Crystal record: Y2Ag2SiGe (P-3m1)

This crystal was modelled from YCuSi (P63/mmc) by replacing Cu by Ag, then making a 2 + 2 superlattice of Si and Ge (0001) planes.

The geometry is from r2SCAN (our DFT code, 500 eV cutoff) under symmetry constraints. Values from the hybrid HSE06 (our DFT code), PBEsol (our DFT code) and the machine-learned potential PET-MAD-S 1.6 follow a separate relaxation.

Computing times, on virtual CPUs of a shared AMD EPYC server
Method | k-points | One run
r2SCAN (our DFT code) | 8×8×2 | 55 s on 1 CPU
r2SCAN (VASP) | 8×8×2 | not given
PBEsol (our DFT code) | 8×8×2 | 30 s on 1 CPU
r2SCAN-L (VASP) | 8×8×2 | not given
HSE06 (our DFT code) | 8×8×2 | 54 s on 6 CPUs
HISS (our DFT code) | 8×8×2 | 54 s on 6 CPUs
PET-MAD-S 1.6 | n/a | under 1 s on 1 CPU
One run is the wall time to compute the 12-atom cell from scratch, at fixed geometry with those k-points, plus any analysis of its bands, orbitals and charges, which differs between methods.

A machine-learned potential finds that this structure, once disturbed, distorts and gains at least 22 meV per atom. HSE06 tends to make a metal's bands too wide and its moments too large, so a GGA is often nearer to measurement. The density of states is a broadened average over interpolated bands, and can be 20% or more from the value at the Fermi level itself. A review of the runs doubts the density of states from r2SCAN (our DFT code), PBEsol (our DFT code), r2SCAN-L (VASP), HSE06 (our DFT code) and HISS (our DFT code), as the k-mesh, or the interpolation on it, may be too coarse.

Formation energy (eV/atom): r2SCAN gives −0.629, HSE06 gives −0.635, PBEsol gives −0.631, PET-MAD-S 1.6 gives −0.638
Volume per atom (Å³): r2SCAN gives 20.99, HSE06 gives 21.02, PBEsol gives 20.27, PET-MAD-S 1.6 gives 20.99
Bulk modulus (GPa): PET-MAD-S 1.6 gives 83
Density of states within 0.4 eV of E_F (states/eV per atom): r2SCAN gives 0.31, HSE06 gives 0.23, PBEsol gives 0.37

It has no band gap in r2SCAN. It has none in HSE06 or HISS either.

At 0 K, PBEsol finds it unstable, with imaginary vibration at the zone centre (down to 107i cm⁻¹).

data_Y2Ag2SiGe
_symmetry_space_group_name_H-M 'P-3m1'
_symmetry_Int_Tables_number 164
_cell_length_a 4.398
_cell_length_b 4.398
_cell_length_c 15.035
_cell_angle_alpha 90
_cell_angle_beta 90
_cell_angle_gamma 120
loop_
_atom_site_label
_atom_site_fract_x
_atom_site_fract_y
_atom_site_fract_z
Ge1 0.3333 0.6667 0.3751
Si1 0.6667 0.3333 0.1248
Ag1 0.3333 0.6667 0.1237
Ag2 0.6667 0.3333 0.3734
Y1 0 0 0
Y2 0 0 0.5
Y3 0 0 0.2484